Relaxed structures: AlNbO4

Films of AlNbO4 with (010) faces were cut to different thicknesses. Each has the bulk's composition, and bare surfaces. Indices refer to the conventional cell of the ordered crystal (C2/c). The in-plane lattice was held at the bulk's, and all atoms relaxed.

AlNbO4 (C2/c), relaxed in r2SCAN+rVV10:
{"group": "C2/c", "cell": {"a": 6.265, "b": 10.113, "c": 4.687, "beta": 130.6}, "sites": [["Al", "4e", 0, 0.4098, 0.25], ["Nb", "4e", 0, 0.1326, 0.75], ["O", "8f", 0.1719, 0.2954, 0.1574], ["O", "8f", 0.2407, 0.0392, 0.2555]]}

The (010) surface of AlNbO4 (C2/c), 5.0 Å film, relaxed in HSE06:
12
Lattice="4.7824 0.0179 0 -0.5953 4.6464 0 0 0 17.2642" pbc="T T F"
O 2.401 1.2 6.495
O 4.177 3.474 6.495
Al 0.898 2.328 7.059
Nb 3.587 0.013 7.379
O 0.18 1.105 8.048
O 1.616 3.55 8.048
O 2.571 1.114 9.216
O 4.007 3.559 9.216
Nb 1.196 0.004 9.885
Al 3.289 2.337 10.205
O 0.01 1.191 10.769
O 1.786 3.465 10.769

The (010) surface of AlNbO4 (C2/c), 5.0 Å film, relaxed in PBEsol:
12
Lattice="4.8028 0 0 -0.6153 4.6616 0 0 0 17.2642" pbc="T T F"
O 2.413 1.2 6.507
O 4.176 3.461 6.507
Al 0.893 2.331 7.057
Nb 3.602 0 7.4
O 0.198 1.103 8.072
O 1.588 3.558 8.072
O 2.599 1.103 9.192
O 3.99 3.558 9.192
Nb 1.201 0 9.864
Al 3.294 2.331 10.208
O 0.012 1.2 10.757
O 1.774 3.461 10.757

The (010) surface of AlNbO4 (C2/c), 5.0 Å film, relaxed in r2SCAN:
12
Lattice="4.7997 0.0143 0 -0.601 4.6564 0 0 0 17.2642" pbc="T T F"
O 2.4 1.209 6.493
O 4.198 3.469 6.493
Al 0.899 2.332 7.053
Nb 3.6 0.011 7.379
O 0.184 1.11 8.053
O 1.615 3.553 8.053
O 2.584 1.118 9.211
O 4.015 3.56 9.211
Nb 1.2 0.004 9.885
Al 3.299 2.339 10.211
O 0 1.202 10.771
O 1.799 3.461 10.771

The (010) surface of AlNbO4 (C2/c), 5.0 Å film, relaxed in r2SCAN+rVV10:
12
Lattice="4.7958 0.0111 0 -0.6036 4.648 0 0 0 17.2642" pbc="T T F"
O 2.398 1.207 6.498
O 4.192 3.458 6.498
Al 0.897 2.327 7.053
Nb 3.597 0.008 7.388
O 0.189 1.108 8.06
O 1.605 3.546 8.06
O 2.587 1.113 9.204
O 4.003 3.552 9.204
Nb 1.199 0.003 9.877
Al 3.295 2.332 10.212
O 0 1.201 10.766
O 1.794 3.452 10.766

The (010) surface of AlNbO4 (C2/c), 10.1 Å film, relaxed in r2SCAN+rVV10:
24
Lattice="4.7958 0.0111 0 -0.6036 4.648 0 0 0 22.2994" pbc="T T F"
O 2.391 1.202 6.45
O 4.199 3.463 6.45
Al 0.897 2.327 7.011
Nb 3.597 0.008 7.353
O 0.194 1.116 8.042
O 1.6 3.538 8.042
O 2.591 1.096 9.096
O 3.999 3.569 9.096
Nb 1.199 0.003 9.814
Al 3.295 2.332 10.21
O -0.109 1.234 10.716
O 1.903 3.419 10.716
O 2.205 1.095 11.583
O -0.411 3.558 11.583
Al 3.597 0.008 12.089
Nb 0.897 2.327 12.485
O 4.301 1.245 13.203
O 2.289 3.42 13.203
O 1.902 1.214 14.257
O -0.107 3.44 14.257
Nb 3.295 2.332 14.946
Al 1.199 0.003 15.288
O 4.501 1.139 15.849
O 2.09 3.526 15.849

The (010) surface of AlNbO4 (C2/c), 15.1 Å film, relaxed in HSE06:
36
Lattice="4.7824 0.0179 0 -0.5953 4.6464 0 0 0 27.3346" pbc="T T F"
O 2.396 1.194 6.435
O 4.183 3.479 6.435
Al 0.898 2.328 7.003
Nb 3.587 0.013 7.334
O 0.188 1.114 8.018
O 1.608 3.541 8.018
O 2.577 1.09 9.085
O 4.001 3.583 9.085
Nb 1.196 0.004 9.804
Al 3.289 2.337 10.188
O -0.1 1.235 10.708
O 1.896 3.42 10.708
O 2.201 1.099 11.55
O -0.405 3.557 11.55
Al 3.587 0.013 12.062
Nb 0.898 2.328 12.467
O 4.272 1.254 13.191
O 2.306 3.42 13.191
O 1.881 1.245 14.144
O -0.085 3.411 14.144
Nb 3.289 2.337 14.868
Al 1.196 0.004 15.273
O 4.592 1.108 15.784
O 1.986 3.566 15.784
O 2.291 1.244 16.627
O 4.287 3.429 16.627
Al 0.898 2.328 17.147
Nb 3.587 0.013 17.531
O 0.186 1.081 18.25
O 1.61 3.574 18.25
O 2.579 1.123 19.316
O 4 3.55 19.316
Nb 1.196 0.004 20
Al 3.289 2.337 20.332
O 0.004 1.185 20.9
O 1.792 3.47 20.9

The (010) surface of AlNbO4 (C2/c), 15.1 Å film, relaxed in PBEsol:
36
Lattice="4.8028 0 0 -0.6153 4.6616 0 0 0 27.3346" pbc="T T F"
O 2.404 1.195 6.469
O 4.185 3.466 6.469
Al 0.893 2.331 7.026
Nb 3.602 0 7.377
O 0.205 1.112 8.069
O 1.581 3.55 8.069
O 2.61 1.082 9.091
O 3.979 3.58 9.091
Nb 1.201 0 9.808
Al 3.294 2.331 10.227
O -0.1 1.237 10.734
O 1.886 3.424 10.734
O 2.213 1.1 11.546
O -0.427 3.561 11.546
Al 3.602 0 12.053
Nb 0.893 2.331 12.48
O 4.267 1.239 13.21
O 2.322 3.423 13.21
O 1.866 1.239 14.124
O -0.079 3.423 14.124
Nb 3.294 2.331 14.854
Al 1.201 0 15.282
O 4.614 1.1 15.788
O 1.975 3.561 15.788
O 2.302 1.237 16.601
O 4.287 3.424 16.601
Al 0.893 2.331 17.108
Nb 3.602 0 17.526
O 0.209 1.082 18.243
O 1.577 3.58 18.243
O 2.607 1.112 19.266
O 3.982 3.55 19.266
Nb 1.201 0 19.957
Al 3.294 2.331 20.308
O 0.003 1.195 20.866
O 1.783 3.466 20.866

The (010) surface of AlNbO4 (C2/c), 15.1 Å film, relaxed in r2SCAN:
36
Lattice="4.7997 0.0143 0 -0.601 4.6564 0 0 0 27.3346" pbc="T T F"
O 2.394 1.204 6.408
O 4.204 3.474 6.408
Al 0.899 2.332 6.974
Nb 3.6 0.011 7.31
O 0.192 1.118 7.999
O 1.607 3.545 7.999
O 2.592 1.099 9.062
O 4.007 3.579 9.062
Nb 1.2 0.004 9.781
Al 3.299 2.339 10.18
O -0.106 1.234 10.694
O 1.905 3.43 10.694
O 2.216 1.105 11.539
O -0.417 3.559 11.539
Al 3.6 0.011 12.049
Nb 0.899 2.332 12.463
O 4.285 1.244 13.19
O 2.314 3.434 13.19
O 1.885 1.237 14.145
O -0.086 3.427 14.145
Nb 3.299 2.339 14.871
Al 1.2 0.004 15.286
O 4.616 1.112 15.795
O 1.982 3.566 15.795
O 2.294 1.241 16.641
O 4.305 3.437 16.641
Al 0.899 2.332 17.154
Nb 3.6 0.011 17.554
O 0.192 1.092 18.273
O 1.607 3.572 18.273
O 2.592 1.125 19.335
O 4.007 3.552 19.335
Nb 1.2 0.004 20.025
Al 3.299 2.339 20.36
O -0.006 1.197 20.926
O 1.804 3.467 20.926

The (010) surface of AlNbO4 (C2/c), 15.1 Å film, relaxed in r2SCAN+rVV10:
36
Lattice="4.7958 0.0111 0 -0.6036 4.648 0 0 0 27.3346" pbc="T T F"
O 2.391 1.202 6.435
O 4.199 3.463 6.435
Al 0.897 2.327 6.996
Nb 3.597 0.008 7.34
O 0.197 1.116 8.03
O 1.597 3.538 8.03
O 2.597 1.095 9.076
O 3.993 3.57 9.076
Nb 1.199 0.003 9.794
Al 3.295 2.332 10.2
O -0.105 1.234 10.71
O 1.899 3.42 10.71
O 2.215 1.1 11.545
O -0.421 3.553 11.545
Al 3.597 0.008 12.053
Nb 0.897 2.327 12.471
O 4.273 1.239 13.198
O 2.317 3.426 13.198
O 1.875 1.233 14.137
O -0.081 3.42 14.137
Nb 3.295 2.332 14.863
Al 1.199 0.003 15.282
O 4.613 1.106 15.79
O 1.977 3.559 15.79
O 2.293 1.239 16.624
O 4.297 3.426 16.624
Al 0.897 2.327 17.135
Nb 3.597 0.008 17.541
O 0.199 1.089 18.258
O 1.595 3.565 18.258
O 2.595 1.121 19.305
O 3.995 3.543 19.305
Nb 1.199 0.003 19.995
Al 3.295 2.332 20.338
O -0.007 1.196 20.899
O 1.801 3.457 20.899
